Monoclinic MnPdSeS3 from first principles

This crystal was modelled from MnNiS4 (C2/m) by replacing 25% of the S by Se in an ordered pattern, then replacing Ni by Pd.

How was it computed?
The geometry is from rev-vdW-DF2 (VASP, 500 eV cutoff) under symmetry constraints. Single-point runs followed with the hybrid HSE06 (VASP).

Computing times, on virtual CPUs of a shared Intel Xeon server
Method | k-points | One run
rev-vdW-DF2 (VASP) | 11×7×11 | not given
r2SCAN+rVV10 (VASP) | 11×7×11 | not given
HSE06 (VASP) | 6×4×6 | not given
PBEsol+DMFT (w2dynamics) | 10×6×10 | 16 min on 8 CPUs
One run is the wall time to compute the 6-atom cell from scratch, at fixed geometry with those k-points, plus any analysis of its bands, orbitals and charges, which differs between methods. DMFT's k-points and times are for primitive cells, which can have fewer atoms, and one run covers its bands and all the iterations of its loop.

The formation energy's elemental references include antiferromagnetic fcc Mn and the S8 molecule. The spins were started parallel, and another order may lie lower.

Where are the atoms?
The crystal is monoclinic (Cm). Its primitive cell in JSON:
{"lattice_angstrom": [[0.0, 3.4918, 0.0], [-2.5587, 0.0, 5.5288], [5.9025, -1.7459, -0.7143]], "species": ["Se", "S", "S", "S", "Mn", "Pd"], "fractional": [[0.1334, 0.4784, 0.2667], [0.8713, 0.5253, 0.7426], [0.3787, 0.0545, 0.7574], [0.6236, 0.9448, 0.2472], [0.4935, 0.5028, 0.987], [0.9996, 0.9942, 0.9992]]}

Mn has 4 S at 2.29 to 2.32 and 2 Se at 2.47 Å; Pd has 5 S at 2.40 to 2.43 and 1 Se at 2.51 Å.

What does the calculation predict?
Formation energy (eV/atom): rev-vdW-DF2 gives −0.455
Spin moment per atom (μB): rev-vdW-DF2 gives 0.43, HSE06 gives 0.50
Volume per atom (Å³): rev-vdW-DF2 gives 17.93

It has no band gap in rev-vdW-DF2. Dynamical mean-field theory (PBEsol+DMFT in w2dynamics; U = 6 eV and J = 0.76 eV on Mn d; U = 5.1 eV and J = 0.7 eV on Pd d; a static U of 3 eV on S p and 3 eV on Se p) describes the paramagnet at 600 K. Such results depend on U and J, and some true Mott insulators stay metals. The paramagnet is a metal whose carriers scatter off the localised d electrons of Mn, so no mass enhancement is given. It has unscreened d moments of up to 3.2 μB.